Relaxed structures: ScIn2Al2N5

One point defect at a time was put into ScIn2Al2N5: Sc-on-Al antisite (site 2 of 2); In vacancy (site 1 of 2). The perfect cell has 30 atoms. Its lattice was held, and the atoms relaxed.

ScIn2Al2N5 (Cm), relaxed in r2SCAN+rVV10:
{"group": "Cm", "cell": {"a": 10.261, "b": 3.121, "c": 7.665, "beta": 119.71}, "sites": [["Al", "2a", 0.204, 0, 0.8036], ["Al", "2a", 0.4965, 0.5, 0.9958], ["In", "2a", 0.1009, 0.5, 0.4034], ["In", "2a", 0.2987, 0.5, 0.1916], ["N", "2a", 0.0079, 0, 0.5224], ["N", "2a", 0.0986, 0.5, 0.8948], ["N", "2a", 0.1868, 0, 0.2791], ["N", "2a", 0.3028, 0.5, 0.7228], ["N", "2a", 0.3989, 0, 0.0713], ["Sc", "2a", 0.4049, 0, 0.6151]]}

A neutral Sc-on-Al antisite (site 2 of 2) in ScIn2Al2N5 (Cm), 30-atom cell, relaxed in r2SCAN:
30
Lattice="5.1385 -4.6916 -0.0266 5.1385 4.6916 -0.0266 -3.7714 0 6.6909" pbc="T T T"
Al 5.126 -1.52 0.007
Al 5.213 1.564 -0.015
Al 5.126 4.647 0.007
N 3.711 -3.128 0.689
N 3.776 -0.076 0.666
N 3.776 3.204 0.666
Al 2.301 -1.589 1.301
Al 7.44 0.026 1.274
Sc 2.34 1.564 1.266
N 6.073 -1.524 1.84
N 6.122 1.564 1.811
N 0.935 -0.04 1.866
Sc 4.636 -3.128 2.543
Sc 4.684 -0.01 2.571
Sc 4.684 3.138 2.571
N 8.385 -0.001 3.138
N 3.246 -1.563 3.165
N 3.317 1.564 3.265
In 1.838 -3.128 3.971
In 1.853 0.002 3.975
In 1.853 3.126 3.975
N 0.491 -1.544 4.792
N 5.63 -0.02 4.766
N 0.507 1.564 4.823
In 4.153 -1.559 5.36
In -0.985 -0.005 5.386
In 4.179 1.564 5.374
N 2.611 -3.128 6.075
N 2.681 0 6.188
N 2.681 3.127 6.188

A neutral Sc-on-Al antisite (site 2 of 2) in ScIn2Al2N5 (Cm), 30-atom cell, relaxed in PBEsol:
30
Lattice="5.1285 -4.6824 -0.0216 5.1285 4.6824 -0.0216 -3.7576 0 6.6809" pbc="T T T"
Al 5.107 -1.527 0.013
Al 5.182 1.561 -0.004
Al 5.107 4.649 0.013
N 3.717 -3.122 0.689
N 3.77 -0.067 0.674
N 3.77 3.189 0.674
Al 2.301 -1.581 1.304
Al 7.43 0.02 1.283
Sc 2.342 1.561 1.268
N 6.062 -1.526 1.845
N 6.11 1.561 1.818
N 0.934 -0.035 1.867
Sc 4.638 -3.122 2.551
Sc 4.684 -0.009 2.579
Sc 4.684 3.131 2.579
N 8.379 -0.001 3.134
N 3.251 -1.56 3.156
N 3.321 1.561 3.253
In 1.842 -3.122 3.965
In 1.857 0.002 3.969
In 1.857 3.119 3.969
N 0.491 -1.54 4.785
N 5.62 -0.02 4.763
N 0.507 1.561 4.814
In 4.145 -1.557 5.36
In -0.983 -0.004 5.381
In 4.166 1.561 5.373
N 2.607 -3.122 6.073
N 2.678 -0.002 6.186
N 2.678 3.123 6.186

A neutral Sc-on-Al antisite (site 2 of 2) in ScIn2Al2N5 (Cm), 30-atom cell, relaxed in r2SCAN+rVV10:
30
Lattice="5.1302 -4.6811 -0.0263 5.1302 4.6811 -0.0263 -3.765 0 6.6767" pbc="T T T"
Al 5.115 -1.52 0.008
Al 5.198 1.56 -0.012
Al 5.115 4.641 0.008
N 3.709 -3.121 0.687
N 3.771 -0.074 0.663
N 3.771 3.195 0.663
Al 2.3 -1.585 1.299
Al 7.43 0.024 1.272
Sc 2.339 1.56 1.264
N 6.065 -1.52 1.837
N 6.113 1.56 1.808
N 0.935 -0.04 1.863
Sc 4.634 -3.121 2.544
Sc 4.68 -0.01 2.571
Sc 4.68 3.13 2.571
N 8.373 -0.001 3.132
N 3.243 -1.559 3.158
N 3.312 1.56 3.258
In 1.835 -3.121 3.961
In 1.851 0.002 3.968
In 1.851 3.119 3.968
N 0.488 -1.541 4.779
N 5.618 -0.02 4.753
N 0.502 1.56 4.808
In 4.143 -1.556 5.347
In -0.987 -0.004 5.373
In 4.168 1.56 5.363
N 2.605 -3.121 6.062
N 2.675 0 6.173
N 2.675 3.121 6.173

A neutral In vacancy (site 1 of 2) in ScIn2Al2N5 (Cm), 30-atom cell, relaxed in r2SCAN:
29
Lattice="5.1385 -4.6916 -0.0266 5.1385 4.6916 -0.0266 -3.7714 0 6.6909" pbc="T T T"
Al 10.264 0 -0.052
Al 5.119 -1.558 -0.018
Al 5.119 1.558 -0.018
N 3.734 -3.149 0.678
N 3.729 0 0.677
N 3.734 3.149 0.678
Al 2.322 -1.516 1.342
Al 7.464 0 1.298
Al 2.322 1.516 1.342
N 0.985 0 1.745
N 6.128 -1.585 1.821
N 6.128 1.585 1.821
Sc 4.769 -3.168 2.593
Sc 4.614 0 2.61
Sc 4.769 3.168 2.593
N 3.321 -1.614 3.097
N 8.402 0 3.134
N 3.321 1.614 3.097
In 1.868 -3.042 3.962
In 1.868 3.042 3.962
N 5.651 0 4.745
N 0.423 -1.646 4.859
N 0.423 1.646 4.859
In 4.054 -1.502 5.342
In 4.054 1.502 5.342
In -0.921 0 5.359
N 2.665 -3.131 6.172
N 2.665 3.131 6.172
N 2.677 0 6.299

A neutral In vacancy (site 1 of 2) in ScIn2Al2N5 (Cm), 30-atom cell, relaxed in PBEsol:
29
Lattice="5.1285 -4.6824 -0.0216 5.1285 4.6824 -0.0216 -3.7576 0 6.6809" pbc="T T T"
Al 5.094 -1.557 -0.011
Al 10.235 0 -0.039
Al 5.094 1.557 -0.011
N 3.722 -3.134 0.689
N 3.727 0 0.681
N 3.722 3.134 0.689
Al 2.328 -1.519 1.338
Al 7.454 0 1.302
Al 2.328 1.519 1.338
N 6.113 -1.58 1.825
N 0.979 0 1.755
N 6.113 1.58 1.825
Sc 4.772 -3.161 2.604
Sc 4.619 0 2.617
Sc 4.772 3.161 2.604
N 3.325 -1.605 3.096
N 8.398 0 3.132
N 3.325 1.605 3.096
In 1.873 -3.035 3.956
In 1.873 3.035 3.956
N 5.651 0 4.741
N 0.421 -1.645 4.847
N 0.421 1.645 4.847
In 4.047 -1.497 5.336
In 4.047 1.497 5.336
In -0.92 0 5.35
N 2.661 -3.129 6.172
N 2.661 3.129 6.172
N 2.674 0 6.29

A neutral In vacancy (site 1 of 2) in ScIn2Al2N5 (Cm), 30-atom cell, relaxed in r2SCAN+rVV10:
29
Lattice="5.1302 -4.6811 -0.0263 5.1302 4.6811 -0.0263 -3.765 0 6.6767" pbc="T T T"
Al 10.242 0 -0.05
Al 5.107 -1.555 -0.018
Al 5.107 1.555 -0.018
N 3.728 -3.141 0.675
N 3.723 0 0.676
N 3.728 3.141 0.675
Al 2.322 -1.514 1.339
Al 7.455 0 1.295
Al 2.322 1.514 1.339
N 0.986 0 1.746
N 6.118 -1.58 1.818
N 6.118 1.58 1.818
Sc 4.766 -3.161 2.595
Sc 4.614 0 2.607
Sc 4.766 3.161 2.595
N 3.316 -1.609 3.094
N 8.389 0 3.128
N 3.316 1.609 3.094
In 1.865 -3.036 3.954
In 1.865 3.036 3.954
N 5.641 0 4.733
N 0.422 -1.64 4.844
N 0.422 1.64 4.844
In 4.043 -1.498 5.326
In -0.925 0 5.347
In 4.043 1.498 5.326
N 2.659 -3.125 6.157
N 2.659 3.125 6.157
N 2.668 0 6.285
